Relaxed structures: LiYS2

Films of LiYS2 with (11-20) faces were cut to different thicknesses. Each has the bulk's composition, and bare surfaces. Indices refer to the conventional cell of the ordered crystal (R-3m). On the cubic axes of the simpler crystal in which Li and Y aren't told apart, (11-20) is of the type {110}. The in-plane lattice was held at the bulk's, and all atoms relaxed.

The (11-20) surface of LiYS2 (R-3m), 3.9 Å film, relaxed in PBEsol (VASP):
8
Lattice="6.4656 0 0 -2.3067 6.2787 0 0 0 14.931" pbc="T T F"
S 1.09 1.504 6.425
S 3.068 4.775 6.425
Y 3.233 0 6.838
Li -1.153 3.139 7.031
Li 0 0 7.9
Y 2.079 3.139 8.093
S 4.222 1.636 8.506
S -0.063 4.643 8.506

The (11-20) surface of LiYS2 (R-3m), 5.8 Å film, relaxed in PBEsol (VASP):
12
Lattice="6.4656 0 0 -2.3067 6.2787 0 0 0 16.8619" pbc="T T F"
S 1.133 1.517 6.483
S 3.025 4.761 6.483
Y 3.233 0 6.611
Li -1.153 3.139 6.839
Li 0 0 8.431
S 4.32 1.553 8.431
Y 2.079 3.139 8.431
S -0.161 4.725 8.431
Li -1.153 3.139 10.023
Y 3.233 0 10.25
S 1.133 1.517 10.379
S 3.025 4.761 10.379

The (11-20) surface of LiYS2 (R-3m), 7.7 Å film, relaxed in PBEsol (VASP):
16
Lattice="6.4656 0 0 -2.3067 6.2787 0 0 0 18.7929" pbc="T T F"
S 1.107 1.511 6.445
S 3.052 4.767 6.445
Y 3.233 0 6.692
Li -1.153 3.139 6.952
Li 0 0 8.075
Y 2.079 3.139 8.248
S 4.288 1.552 8.448
S -0.13 4.727 8.448
S 1.024 1.587 10.345
S 3.135 4.691 10.345
Y 3.233 0 10.545
Li -1.153 3.139 10.718
Li 0 0 11.84
Y 2.079 3.139 12.101
S 4.206 1.628 12.348
S -0.047 4.651 12.348
